Relaxed structures: MgHfPtZn

Hydrostatic pressure was applied to MgHfPtZn. The atoms and the lattice relaxed at each pressure.

MgHfPtZn (F-43m), relaxed in optPBE-vdW (VASP):
{"group": "F-43m", "cell": {"a": 6.52}, "sites": [["Hf", "4b", 0, 0, 0.5], ["Mg", "4a", 0, 0, 0], ["Pt", "4d", 0.25, 0.25, 0.75], ["Zn", "4c", 0.25, 0.25, 0.25]]}

MgHfPtZn (F-43m), relaxed in PBEsol+SOC (our DFT code):
{"group": "F-43m", "cell": {"a": 6.426}, "sites": [["Hf", "4b", 0, 0, 0.5], ["Mg", "4a", 0, 0, 0], ["Pt", "4d", 0.25, 0.25, 0.75], ["Zn", "4c", 0.25, 0.25, 0.25]]}

MgHfPtZn (F-43m), relaxed in LAK (VASP):
{"group": "F-43m", "cell": {"a": 6.513}, "sites": [["Hf", "4b", 0, 0, 0.5], ["Mg", "4a", 0, 0, 0], ["Pt", "4d", 0.25, 0.25, 0.75], ["Zn", "4c", 0.25, 0.25, 0.25]]}

MgHfPtZn (F-43m), relaxed in WC (SIESTA):
{"group": "F-43m", "cell": {"a": 6.434}, "sites": [["Hf", "4b", 0, 0, 0.5], ["Mg", "4a", 0, 0, 0], ["Pt", "4d", 0.25, 0.25, 0.75], ["Zn", "4c", 0.25, 0.25, 0.25]]}

MgHfPtZn (F-43m), at 5 GPa, relaxed in r2SCAN (our DFT code):
{"group": "F-43m", "cell": {"a": 6.389}, "sites": [["Hf", "4b", 0, 0, 0.5], ["Mg", "4a", 0, 0, 0], ["Pt", "4d", 0.25, 0.25, 0.75], ["Zn", "4c", 0.25, 0.25, 0.25]]}

MgHfPtZn (F-43m), at 5 GPa, relaxed in PBEsol (VASP):
{"group": "F-43m", "cell": {"a": 6.353}, "sites": [["Hf", "4b", 0, 0, 0.5], ["Mg", "4a", 0, 0, 0], ["Pt", "4c", 0.25, 0.25, 0.25], ["Zn", "4d", 0.25, 0.25, 0.75]]}

MgHfPtZn (F-43m), at 5 GPa, relaxed in optPBE-vdW (VASP):
{"group": "F-43m", "cell": {"a": 6.439}, "sites": [["Hf", "4b", 0, 0, 0.5], ["Mg", "4a", 0, 0, 0], ["Pt", "4d", 0.25, 0.25, 0.75], ["Zn", "4c", 0.25, 0.25, 0.25]]}

MgHfPtZn (F-43m), at 5 GPa, relaxed in PBEsol+SOC (our DFT code):
{"group": "F-43m", "cell": {"a": 6.353}, "sites": [["Hf", "4b", 0, 0, 0.5], ["Mg", "4a", 0, 0, 0], ["Pt", "4c", 0.25, 0.25, 0.25], ["Zn", "4d", 0.25, 0.25, 0.75]]}

MgHfPtZn (F-43m), at 5 GPa, relaxed in LAK (VASP):
{"group": "F-43m", "cell": {"a": 6.432}, "sites": [["Hf", "4b", 0, 0, 0.5], ["Mg", "4a", 0, 0, 0], ["Pt", "4c", 0.25, 0.25, 0.25], ["Zn", "4d", 0.25, 0.25, 0.75]]}

MgHfPtZn (F-43m), at 5 GPa, relaxed in HSE06 (our DFT code):
{"group": "F-43m", "cell": {"a": 6.403}, "sites": [["Hf", "4b", 0, 0, 0.5], ["Mg", "4a", 0, 0, 0], ["Pt", "4d", 0.25, 0.25, 0.75], ["Zn", "4c", 0.25, 0.25, 0.25]]}

MgHfPtZn (F-43m), at 10 GPa, relaxed in r2SCAN (our DFT code):
{"group": "F-43m", "cell": {"a": 6.325}, "sites": [["Hf", "4b", 0, 0, 0.5], ["Mg", "4a", 0, 0, 0], ["Pt", "4c", 0.25, 0.25, 0.25], ["Zn", "4d", 0.25, 0.25, 0.75]]}

MgHfPtZn (F-43m), at 10 GPa, relaxed in PBEsol (VASP):
{"group": "F-43m", "cell": {"a": 6.29}, "sites": [["Hf", "4b", 0, 0, 0.5], ["Mg", "4a", 0, 0, 0], ["Pt", "4d", 0.25, 0.25, 0.75], ["Zn", "4c", 0.25, 0.25, 0.25]]}

MgHfPtZn (F-43m), at 10 GPa, relaxed in optPBE-vdW (VASP):
{"group": "F-43m", "cell": {"a": 6.369}, "sites": [["Hf", "4b", 0, 0, 0.5], ["Mg", "4a", 0, 0, 0], ["Pt", "4c", 0.25, 0.25, 0.25], ["Zn", "4d", 0.25, 0.25, 0.75]]}

MgHfPtZn (F-43m), at 10 GPa, relaxed in PBEsol+SOC (our DFT code):
{"group": "F-43m", "cell": {"a": 6.29}, "sites": [["Hf", "4b", 0, 0, 0.5], ["Mg", "4a", 0, 0, 0], ["Pt", "4d", 0.25, 0.25, 0.75], ["Zn", "4c", 0.25, 0.25, 0.25]]}

MgHfPtZn (F-43m), at 10 GPa, relaxed in LAK (VASP):
{"group": "F-43m", "cell": {"a": 6.367}, "sites": [["Hf", "4b", 0, 0, 0.5], ["Mg", "4a", 0, 0, 0], ["Pt", "4d", 0.25, 0.25, 0.75], ["Zn", "4c", 0.25, 0.25, 0.25]]}

MgHfPtZn (F-43m), at 10 GPa, relaxed in HSE06 (our DFT code):
{"group": "F-43m", "cell": {"a": 6.337}, "sites": [["Hf", "4b", 0, 0, 0.5], ["Mg", "4a", 0, 0, 0], ["Pt", "4c", 0.25, 0.25, 0.25], ["Zn", "4d", 0.25, 0.25, 0.75]]}

MgHfPtZn (F-43m), at 15 GPa, relaxed in r2SCAN (our DFT code):
{"group": "F-43m", "cell": {"a": 6.268}, "sites": [["Hf", "4b", 0, 0, 0.5], ["Mg", "4a", 0, 0, 0], ["Pt", "4d", 0.25, 0.25, 0.75], ["Zn", "4c", 0.25, 0.25, 0.25]]}

MgHfPtZn (F-43m), at 15 GPa, relaxed in PBEsol (VASP):
{"group": "F-43m", "cell": {"a": 6.235}, "sites": [["Hf", "4b", 0, 0, 0.5], ["Mg", "4a", 0, 0, 0], ["Pt", "4c", 0.25, 0.25, 0.25], ["Zn", "4d", 0.25, 0.25, 0.75]]}

MgHfPtZn (F-43m), at 15 GPa, relaxed in optPBE-vdW (VASP):
{"group": "F-43m", "cell": {"a": 6.309}, "sites": [["Hf", "4b", 0, 0, 0.5], ["Mg", "4a", 0, 0, 0], ["Pt", "4d", 0.25, 0.25, 0.75], ["Zn", "4c", 0.25, 0.25, 0.25]]}

MgHfPtZn (F-43m), at 15 GPa, relaxed in PBEsol+SOC (our DFT code):
{"group": "F-43m", "cell": {"a": 6.234}, "sites": [["Hf", "4b", 0, 0, 0.5], ["Mg", "4a", 0, 0, 0], ["Pt", "4d", 0.25, 0.25, 0.75], ["Zn", "4c", 0.25, 0.25, 0.25]]}

MgHfPtZn (F-43m), at 15 GPa, relaxed in LAK (VASP):
{"group": "F-43m", "cell": {"a": 6.308}, "sites": [["Hf", "4b", 0, 0, 0.5], ["Mg", "4a", 0, 0, 0], ["Pt", "4d", 0.25, 0.25, 0.75], ["Zn", "4c", 0.25, 0.25, 0.25]]}

MgHfPtZn (F-43m), at 15 GPa, relaxed in HSE06 (our DFT code):
{"group": "F-43m", "cell": {"a": 6.28}, "sites": [["Hf", "4b", 0, 0, 0.5], ["Mg", "4a", 0, 0, 0], ["Pt", "4c", 0.25, 0.25, 0.25], ["Zn", "4d", 0.25, 0.25, 0.75]]}

MgHfPtZn (F-43m), at 15 GPa, relaxed in WC (SIESTA):
{"group": "F-43m", "cell": {"a": 6.249}, "sites": [["Hf", "4b", 0, 0, 0.5], ["Mg", "4a", 0, 0, 0], ["Pt", "4c", 0.25, 0.25, 0.25], ["Zn", "4d", 0.25, 0.25, 0.75]]}
